Relaxed structures: TaMoGe2Si2

In TaMoGe2Si2, every Ta atom was replaced by Ti or Nb. Each began in the structure of TaMoGe2Si2, and the atoms and the lattice relaxed within its symmetry.

TaMoGe2Si2 (Amm2), relaxed in AM05 (VASP):
{"group": "Amm2", "cell": {"a": 4.629, "b": 4.635, "c": 8.133}, "sites": [["Ge", "2a", 0, 0, 0.6645], ["Ge", "2b", 0.5, 0, 0.8352], ["Mo", "2a", 0, 0, 0.0032], ["Si", "2a", 0, 0, 0.3347], ["Si", "2b", 0.5, 0, 0.165], ["Ta", "2b", 0.5, 0, 0.4973]]}

TaMoGe2Si2 (Amm2), relaxed in TM (VASP):
{"group": "Amm2", "cell": {"a": 4.632, "b": 4.637, "c": 8.134}, "sites": [["Ge", "2a", 0, 0, 0.6669], ["Ge", "2b", 0.5, 0, 0.8341], ["Mo", "2a", 0, 0, 0.0029], ["Si", "2a", 0, 0, 0.3342], ["Si", "2b", 0.5, 0, 0.1648], ["Ta", "2b", 0.5, 0, 0.497]]}

TaMoGe2Si2 (Amm2), relaxed in HSE03 (our DFT code):
{"group": "Amm2", "cell": {"a": 4.644, "b": 4.658, "c": 8.144}, "sites": [["Ge", "2a", 0, 0, 0.6643], ["Ge", "2b", 0.5, 0, 0.8353], ["Mo", "2a", 0, 0, 0.0032], ["Si", "2a", 0, 0, 0.3353], ["Si", "2b", 0.5, 0, 0.1645], ["Ta", "2b", 0.5, 0, 0.4973]]}

TaMoGe2Si2 (Amm2), relaxed in rev-vdW-DF2 (CP2K):
{"group": "Amm2", "cell": {"a": 4.7, "b": 4.71, "c": 8.236}, "sites": [["Ge", "2a", 0, 0, 0.6635], ["Ge", "2b", 0.5, 0, 0.8354], ["Mo", "2a", 0, 0, 0.004], ["Si", "2a", 0, 0, 0.3368], ["Si", "2b", 0.5, 0, 0.1636], ["Ta", "2b", 0.5, 0, 0.4967]]}

TiMoGe2Si2 (Amm2), relaxed in PBEsol (our DFT code):
{"group": "Amm2", "cell": {"a": 4.591, "b": 4.616, "c": 8.125}, "sites": [["Ge", "2a", 0, 0, 0.662], ["Ge", "2b", 0.5, 0, 0.8344], ["Mo", "2a", 0, 0, 0.0027], ["Si", "2a", 0, 0, 0.3353], ["Si", "2b", 0.5, 0, 0.168], ["Ti", "2b", 0.5, 0, 0.4977]]}

TiMoGe2Si2 (Amm2), relaxed in AM05 (VASP):
{"group": "Amm2", "cell": {"a": 4.582, "b": 4.608, "c": 8.128}, "sites": [["Ge", "2a", 0, 0, 0.6621], ["Ge", "2b", 0.5, 0, 0.8345], ["Mo", "2a", 0, 0, 0.0028], ["Si", "2a", 0, 0, 0.3349], ["Si", "2b", 0.5, 0, 0.1681], ["Ti", "2b", 0.5, 0, 0.4976]]}

TiMoGe2Si2 (Amm2), relaxed in r2SCAN+SOC (our DFT code):
{"group": "Amm2", "cell": {"a": 4.617, "b": 4.647, "c": 8.131}, "sites": [["Ge", "2a", 0, 0, 0.6618], ["Ge", "2b", 0.5, 0, 0.8343], ["Mo", "2a", 0, 0, 0.0029], ["Si", "2a", 0, 0, 0.3352], ["Si", "2b", 0.5, 0, 0.1681], ["Ti", "2b", 0.5, 0, 0.4977]]}

TiMoGe2Si2 (Amm2), relaxed in HSE03 (our DFT code):
{"group": "Amm2", "cell": {"a": 4.61, "b": 4.63, "c": 8.116}, "sites": [["Ge", "2a", 0, 0, 0.6616], ["Ge", "2b", 0.5, 0, 0.8342], ["Mo", "2a", 0, 0, 0.0028], ["Si", "2a", 0, 0, 0.3359], ["Si", "2b", 0.5, 0, 0.1678], ["Ti", "2b", 0.5, 0, 0.4976]]}

TiMoGe2Si2 (Amm2), relaxed in HSE06 (our DFT code):
{"group": "Amm2", "cell": {"a": 4.607, "b": 4.625, "c": 8.104}, "sites": [["Ge", "2a", 0, 0, 0.6616], ["Ge", "2b", 0.5, 0, 0.8341], ["Mo", "2a", 0, 0, 0.0028], ["Si", "2a", 0, 0, 0.336], ["Si", "2b", 0.5, 0, 0.1678], ["Ti", "2b", 0.5, 0, 0.4977]]}

TiMoGe2Si2 (Amm2), relaxed in rev-vdW-DF2 (CP2K):
{"group": "Amm2", "cell": {"a": 4.66, "b": 4.688, "c": 8.236}, "sites": [["Ge", "2a", 0, 0, 0.6607], ["Ge", "2b", 0.5, 0, 0.8346], ["Mo", "2a", 0, 0, 0.0035], ["Si", "2a", 0, 0, 0.3368], ["Si", "2b", 0.5, 0, 0.1671], ["Ti", "2b", 0.5, 0, 0.4973]]}

NbMoGe2Si2 (Amm2), relaxed in PBEsol (our DFT code):
{"group": "Amm2", "cell": {"a": 4.637, "b": 4.64, "c": 8.153}, "sites": [["Ge", "2a", 0, 0, 0.6641], ["Ge", "2b", 0.5, 0, 0.8355], ["Mo", "2a", 0, 0, 0.0032], ["Nb", "2b", 0.5, 0, 0.4975], ["Si", "2a", 0, 0, 0.335], ["Si", "2b", 0.5, 0, 0.1647]]}

NbMoGe2Si2 (Amm2), relaxed in AM05 (VASP):
{"group": "Amm2", "cell": {"a": 4.631, "b": 4.634, "c": 8.157}, "sites": [["Ge", "2a", 0, 0, 0.6644], ["Ge", "2b", 0.5, 0, 0.8355], ["Mo", "2a", 0, 0, 0.0033], ["Nb", "2b", 0.5, 0, 0.4975], ["Si", "2a", 0, 0, 0.3345], ["Si", "2b", 0.5, 0, 0.1649]]}

NbMoGe2Si2 (Amm2), relaxed in r2SCAN+SOC (our DFT code):
{"group": "Amm2", "cell": {"a": 4.663, "b": 4.669, "c": 8.161}, "sites": [["Ge", "2a", 0, 0, 0.6638], ["Ge", "2b", 0.5, 0, 0.8358], ["Mo", "2a", 0, 0, 0.0033], ["Nb", "2b", 0.5, 0, 0.4975], ["Si", "2a", 0, 0, 0.3352], ["Si", "2b", 0.5, 0, 0.1644]]}

NbMoGe2Si2 (Amm2), relaxed in HSE03 (our DFT code):
{"group": "Amm2", "cell": {"a": 4.642, "b": 4.653, "c": 8.159}, "sites": [["Ge", "2a", 0, 0, 0.664], ["Ge", "2b", 0.5, 0, 0.8357], ["Mo", "2a", 0, 0, 0.0033], ["Nb", "2b", 0.5, 0, 0.4974], ["Si", "2a", 0, 0, 0.3354], ["Si", "2b", 0.5, 0, 0.1643]]}

NbMoGe2Si2 (Amm2), relaxed in HSE06 (our DFT code):
{"group": "Amm2", "cell": {"a": 4.637, "b": 4.648, "c": 8.15}, "sites": [["Ge", "2a", 0, 0, 0.664], ["Ge", "2b", 0.5, 0, 0.8357], ["Mo", "2a", 0, 0, 0.0032], ["Nb", "2b", 0.5, 0, 0.4974], ["Si", "2a", 0, 0, 0.3354], ["Si", "2b", 0.5, 0, 0.1643]]}

NbMoGe2Si2 (Amm2), relaxed in rev-vdW-DF2 (CP2K):
{"group": "Amm2", "cell": {"a": 4.706, "b": 4.713, "c": 8.269}, "sites": [["Ge", "2a", 0, 0, 0.6634], ["Ge", "2b", 0.5, 0, 0.8356], ["Mo", "2a", 0, 0, 0.0041], ["Nb", "2b", 0.5, 0, 0.4969], ["Si", "2a", 0, 0, 0.3366], ["Si", "2b", 0.5, 0, 0.1634]]}
